Relaxed structures: Ge2SbS2I3

In Ge2SbS2I3, every S atom was replaced by Se or Te. Each began in the structure of Ge2SbS2I3, and the atoms and the lattice relaxed within its symmetry.

Ge2SbS2I3 (Cmcm), unstable to distortion according to a learned potential, relaxed in rev-vdW-DF2 (Quantum ESPRESSO):
{"group": "Cmcm", "cell": {"a": 4.144, "b": 13.801, "c": 15.759}, "sites": [["Ge", "8f", 0, 0.1401, 0.5168], ["I", "4c", 0, 0.1416, 0.75], ["I", "8f", 0, 0.4356, 0.6293], ["S", "8f", 0, 0.2739, 0.0809], ["Sb", "4c", 0, 0.1998, 0.25]]}

Ge2SbSe2I3 (Cmcm), held on the lattice of Ge2SbS2I3, relaxed in rev-vdW-DF2 (Quantum ESPRESSO):
{"group": "Cmcm", "cell": {"a": 4.146, "b": 13.801, "c": 15.756}, "sites": [["Ge", "8f", 0, 0.1293, 0.5171], ["I", "4c", 0, 0.1416, 0.75], ["I", "8f", 0, 0.4392, 0.6297], ["Sb", "4c", 0, 0.198, 0.25], ["Se", "8f", 0, 0.2748, 0.0815]]}
